Relaxed structures: TlTeS

Biaxial strain was applied to TlTeS in the (001) plane. Positive strain is tensile. Indices refer to the conventional cell of the ordered crystal (P1). The atoms and the rest of the lattice relaxed, so that the only stress is the imposed one.

TlTeS (P1), relaxed in PBEsol (our DFT code):
6
Lattice="4.4097 0.0003 0.0007 -1.995 -2.7713 -5.8301 -0.6353 6.703 -0.0016" pbc="T T T"
S -1.998 1.307 -5.498
Tl 0.268 -0.618 -4.171
Te -0.302 2.574 -3.575
S 2.454 -0.759 -2.121
Te 1.539 3.628 -1.544
Tl 0.027 0.138 -0.161

TlTeS (P1), relaxed in WC (GPAW):
6
Lattice="4.3895 0.0077 0.004 -1.995 -2.7709 -5.8248 -0.6216 6.6565 0.0145" pbc="T T T"
S -2 1.299 -5.465
Tl 0.268 -0.646 -4.171
Te -0.305 2.534 -3.544
S 2.438 -0.753 -2.122
Te 1.542 3.587 -1.512
Tl 0.033 0.165 -0.2

TlTeS (P1), relaxed in r2SCAN+SOC (our DFT code):
6
Lattice="4.5941 -0.0427 -0.0197 -2.0242 -2.7733 -6.0584 -0.7275 6.8121 -0.0226" pbc="T T T"
S -2.037 1.251 -5.9
Tl 0.258 -0.512 -4.271
Te -0.202 2.723 -3.722
S 2.575 -0.794 -2.197
Te 1.495 3.716 -1.682
Tl 0 0.025 -0.054

TlTeS (P1), relaxed in MS1 (VASP):
6
Lattice="4.7196 -0.1101 -0.0498 -1.9978 -2.6969 -5.9801 -0.8469 6.9121 -0.1109" pbc="T T T"
Tl 1.845 4.102 -6.095
S -1.989 1.382 -5.869
Tl 0.311 -0.432 -4.233
Te -0.279 2.793 -3.817
S 2.695 -0.826 -2.196
Te 1.463 3.792 -1.781

TlTeS (P1), relaxed in rev-vdW-DF2 (CP2K):
6
Lattice="4.5473 -0.0119 0.0143 -2.0671 -2.7792 -5.9666 -0.6748 6.7699 -0.0192" pbc="T T T"
S -2.074 1.301 -5.654
Tl 0.255 -0.61 -4.246
Te -0.303 2.614 -3.652
S 2.516 -0.732 -2.165
Te 1.582 3.655 -1.612
Tl 0.002 0.136 -0.151

TlTeS (P1), +0.75% biaxial strain in the (001) plane, relaxed in r2SCAN (our DFT code):
6
Lattice="4.6272 -0.042 -0.0191 -2.0412 -2.8078 -6.044 -0.7309 6.8851 -0.019" pbc="T T T"
S -2.053 1.254 -5.883
Tl 0.26 -0.508 -4.269
Te -0.196 2.765 -3.699
S 2.581 -0.822 -2.194
Te 1.494 3.765 -1.678
Tl 0.016 0.011 -0.053

TlTeS (P1), +0.75% biaxial strain in the (001) plane, relaxed in PBEsol (our DFT code):
6
Lattice="4.4429 0.0009 -0.0005 -2.0088 -2.7862 -5.7849 -0.6393 6.7534 -0.0087" pbc="T T T"
S -2.001 1.323 -5.455
Tl 0.272 -0.611 -4.144
Te -0.304 2.597 -3.566
S 2.474 -0.768 -2.109
Te 1.552 3.671 -1.545
Tl 0.016 0.123 -0.138

TlTeS (P1), +0.75% biaxial strain in the (001) plane, relaxed in r2SCAN+SOC (our DFT code):
6
Lattice="4.6273 -0.0424 -0.0221 -2.0366 -2.788 -6.0053 -0.7318 6.863 -0.0303" pbc="T T T"
S -2.041 1.28 -5.839
Tl 0.265 -0.509 -4.243
Te -0.203 2.743 -3.703
S 2.595 -0.811 -2.189
Te 1.506 3.754 -1.674
Tl -0.009 0.016 -0.045

TlTeS (P1), +0.75% biaxial strain in the (001) plane, relaxed in MS1 (VASP):
6
Lattice="4.7484 -0.1077 -0.0531 -2.0094 -2.7186 -5.9376 -0.8472 6.967 -0.1151" pbc="T T T"
Tl 1.852 4.128 -6.057
S -1.987 1.409 -5.816
Tl 0.313 -0.431 -4.211
Te -0.275 2.811 -3.798
S 2.711 -0.844 -2.193
Te 1.476 3.832 -1.771

TlTeS (P1), +0.75% biaxial strain in the (001) plane, relaxed in HSE06 (VASP):
6
Lattice="4.6712 -0.0729 -0.0354 -2.0202 -2.7808 -6.036 -0.7831 6.989 -0.0778" pbc="T T T"
Tl -2.78 4.158 -6.111
S -2.024 1.328 -5.947
Tl 0.267 -0.423 -4.256
Te -0.206 2.869 -3.768
S 2.614 -0.868 -2.192
Te 1.468 3.846 -1.752

TlTeS (P1), +0.75% biaxial strain in the (001) plane, relaxed in rev-vdW-DF2 (CP2K):
6
Lattice="4.581 -0.012 0.0116 -2.0784 -2.7946 -5.9226 -0.6797 6.8214 -0.0259" pbc="T T T"
S -2.079 1.315 -5.617
Tl 0.259 -0.6 -4.22
Te -0.297 2.642 -3.639
S 2.537 -0.743 -2.155
Te 1.59 3.698 -1.612
Tl -0.004 0.118 -0.127

TlTeS (P1), +1.5% biaxial strain in the (001) plane, relaxed in r2SCAN (our DFT code):
6
Lattice="4.6616 -0.0423 -0.0218 -2.0535 -2.8252 -5.9961 -0.7363 6.9363 -0.0233" pbc="T T T"
S -2.058 1.278 -5.827
Tl 0.266 -0.505 -4.242
Te -0.196 2.786 -3.68
S 2.602 -0.839 -2.187
Te 1.503 3.803 -1.668
Tl 0.01 0 -0.045

TlTeS (P1), +1.5% biaxial strain in the (001) plane, relaxed in PBEsol (our DFT code):
6
Lattice="4.476 0.0009 -0.0014 -2.0227 -2.8005 -5.742 -0.6441 6.8037 -0.0161" pbc="T T T"
S -2.006 1.341 -5.413
Tl 0.275 -0.603 -4.118
Te -0.308 2.619 -3.555
S 2.495 -0.777 -2.099
Te 1.564 3.713 -1.544
Tl 0.006 0.108 -0.118

TlTeS (P1), +1.5% biaxial strain in the (001) plane, relaxed in r2SCAN+SOC (our DFT code):
6
Lattice="4.6618 -0.0427 -0.0252 -2.0485 -2.8056 -5.9581 -0.7372 6.9141 -0.0345" pbc="T T T"
S -2.044 1.304 -5.785
Tl 0.27 -0.506 -4.217
Te -0.202 2.764 -3.686
S 2.616 -0.827 -2.182
Te 1.516 3.792 -1.664
Tl 4.644 -0.038 -0.061

TlTeS (P1), +1.5% biaxial strain in the (001) plane, relaxed in MS1 (VASP):
6
Lattice="4.7838 -0.1085 -0.0581 -2.0198 -2.7408 -5.8997 -0.8534 7.0188 -0.1151" pbc="T T T"
Tl 1.86 4.143 -6.019
S -1.987 1.43 -5.769
Tl 0.318 -0.427 -4.19
Te -0.273 2.828 -3.779
S 2.733 -0.864 -2.194
Te 1.487 3.869 -1.761

TlTeS (P1), +1.5% biaxial strain in the (001) plane, relaxed in HSE06 (VASP):
6
Lattice="4.706 -0.0734 -0.0389 -2.0319 -2.799 -5.9903 -0.7888 7.041 -0.0823" pbc="T T T"
Tl -2.805 4.181 -6.066
S -2.027 1.355 -5.892
Tl 0.273 -0.418 -4.233
Te -0.204 2.888 -3.748
S 2.634 -0.888 -2.189
Te 1.476 3.883 -1.741

TlTeS (P1), +1.5% biaxial strain in the (001) plane, relaxed in rev-vdW-DF2 (CP2K):
6
Lattice="4.6151 -0.0121 0.0116 -2.0935 -2.8126 -5.8797 -0.6848 6.8722 -0.0298" pbc="T T T"
S -2.086 1.333 -5.569
Tl 0.263 -0.594 -4.196
Te -0.302 2.662 -3.623
S 2.558 -0.757 -2.146
Te 1.602 3.737 -1.606
Tl -0.013 0.105 -0.114

TlTeS (P1), +2.25% biaxial strain in the (001) plane, relaxed in r2SCAN (our DFT code) (doubtful: two programs disagree under PBEsol):
6
Lattice="4.696 -0.0428 -0.0245 -2.0648 -2.8396 -5.9498 -0.7421 6.9859 -0.0256" pbc="T T T"
S -2.062 1.304 -5.771
Tl 0.272 -0.501 -4.217
Te -0.196 2.809 -3.661
S 2.623 -0.855 -2.182
Te 1.511 3.841 -1.657
Tl 0.003 -0.011 -0.038

TlTeS (P1), +2.25% biaxial strain in the (001) plane, relaxed in PBEsol (our DFT code) (doubtful: two programs disagree under PBEsol):
6
Lattice="4.509 0.0006 -0.0034 -2.0341 -2.8108 -5.7011 -0.6492 6.8523 -0.0228" pbc="T T T"
S -2.013 1.36 -5.377
Tl 0.279 -0.59 -4.098
Te -0.3 2.649 -3.537
S 2.514 -0.788 -2.093
Te 1.572 3.753 -1.543
Tl -0.001 0.091 -0.099

TlTeS (P1), +2.25% biaxial strain in the (001) plane, relaxed in WC (GPAW):
6
Lattice="4.4871 0.0073 -0.0018 -2.0305 -2.8045 -5.6992 -0.6361 6.8057 -0.0125" pbc="T T T"
S -2.013 1.343 -5.368
Tl 0.273 -0.608 -4.096
Te -0.293 2.622 -3.519
S 2.498 -0.776 -2.091
Te 1.578 3.716 -1.527
Tl 0 0.11 -0.115

TlTeS (P1), +2.25% biaxial strain in the (001) plane, relaxed in r2SCAN+SOC (our DFT code):
6
Lattice="4.6962 -0.0433 -0.0282 -2.0596 -2.8201 -5.9131 -0.743 6.9635 -0.0367" pbc="T T T"
S -2.048 1.33 -5.732
Tl 0.278 -0.501 -4.19
Te -0.202 2.784 -3.666
S 2.64 -0.843 -2.178
Te 1.525 3.829 -1.655
Tl 4.668 -0.049 -0.056

TlTeS (P1), +2.25% biaxial strain in the (001) plane, relaxed in MS1 (VASP):
6
Lattice="4.8192 -0.1095 -0.0632 -2.0292 -2.7579 -5.8639 -0.86 7.069 -0.1153" pbc="T T T"
Tl 1.87 4.162 -5.984
S -1.986 1.454 -5.727
Tl 0.321 -0.42 -4.169
Te -0.27 2.846 -3.762
S 2.756 -0.881 -2.196
Te 1.499 3.905 -1.752

TlTeS (P1), +2.25% biaxial strain in the (001) plane, relaxed in HSE06 (VASP):
6
Lattice="4.7408 -0.0741 -0.0432 -2.0418 -2.8112 -5.9497 -0.795 7.0914 -0.0881" pbc="T T T"
Tl 1.915 4.133 -6.068
S -2.027 1.383 -5.846
Tl 0.275 -0.409 -4.208
Te -0.2 2.912 -3.734
S 2.654 -0.903 -2.186
Te 1.486 3.921 -1.736

TlTeS (P1), +2.25% biaxial strain in the (001) plane, relaxed in rev-vdW-DF2 (CP2K):
6
Lattice="4.6491 -0.0124 0.0114 -2.1073 -2.8268 -5.8383 -0.6902 6.9213 -0.0326" pbc="T T T"
S -2.094 1.354 -5.525
Tl 0.27 -0.585 -4.172
Te -0.305 2.684 -3.605
S 2.579 -0.772 -2.138
Te 1.61 3.774 -1.599
Tl -0.02 0.093 -0.101

TlTeS (P1), +2.25% biaxial strain in the (001) plane, other dimensions held, relaxed in r2SCAN (our DFT code):
6
Lattice="4.6961 -0.0426 -0.0164 -2.0755 -2.8537 -6.0945 -0.7418 6.9875 -0.0149" pbc="T T T"
S -2.072 1.253 -5.949
Tl 0.248 -0.48 -4.281
Te -0.18 2.835 -3.726
S 2.611 -0.855 -2.211
Te 1.499 3.838 -1.701
Tl -0.727 6.947 -0.055

TlTeS (P1), +2.25% biaxial strain in the (001) plane, other dimensions held, relaxed in PBEsol (our DFT code):
6
Lattice="4.5091 0.0009 0.0008 -2.0404 -2.8336 -5.8306 -0.6489 6.854 -0.0022" pbc="T T T"
S -1.998 1.326 -5.507
Tl 0.27 -0.589 -4.162
Te -0.289 2.656 -3.601
S 2.512 -0.798 -2.13
Te 1.551 3.746 -1.574
Tl -0.013 0.071 -0.099

TlTeS (P1), +2.25% biaxial strain in the (001) plane, other dimensions held, relaxed in r2SCAN+SOC (our DFT code):
6
Lattice="4.6962 -0.043 -0.0193 -2.0712 -2.8364 -6.0606 -0.7428 6.9652 -0.0234" pbc="T T T"
S -2.06 1.276 -5.913
Tl 0.247 -0.481 -4.256
Te -0.181 2.812 -3.732
S 2.627 -0.844 -2.207
Te 1.511 3.826 -1.697
Tl 3.941 6.885 -0.072

TlTeS (P1), +2.25% biaxial strain in the (001) plane, other dimensions held, relaxed in MS1 (VASP):
6
Lattice="4.8191 -0.1092 -0.0492 -2.0454 -2.7551 -5.9753 -0.86 7.0708 -0.1228" pbc="T T T"
Tl 1.868 4.141 -6.092
S -1.995 1.429 -5.867
Tl 0.286 -0.396 -4.221
Te -0.256 2.879 -3.82
S 2.738 -0.876 -2.21
Te 1.484 3.907 -1.797

TlTeS (P1), +2.25% biaxial strain in the (001) plane, other dimensions held, relaxed in HSE06 (VASP):
6
Lattice="4.7407 -0.074 -0.0317 -2.056 -2.8244 -6.0851 -0.7948 7.093 -0.0774" pbc="T T T"
Tl -2.825 4.164 -6.154
S -2.039 1.333 -6.012
Tl 0.246 -0.391 -4.264
Te -0.189 2.94 -3.795
S 2.638 -0.901 -2.209
Te 1.475 3.919 -1.777

TlTeS (P1), +2.25% biaxial strain in the (001) plane, other dimensions held, relaxed in rev-vdW-DF2 (CP2K):
6
Lattice="4.6492 -0.0121 0.0142 -2.1123 -2.8411 -5.9665 -0.6898 6.923 -0.021" pbc="T T T"
S -2.084 1.319 -5.668
Tl 0.258 -0.574 -4.234
Te -0.286 2.698 -3.674
S 2.575 -0.777 -2.172
Te 1.589 3.771 -1.637
Tl -0.025 0.074 -0.099
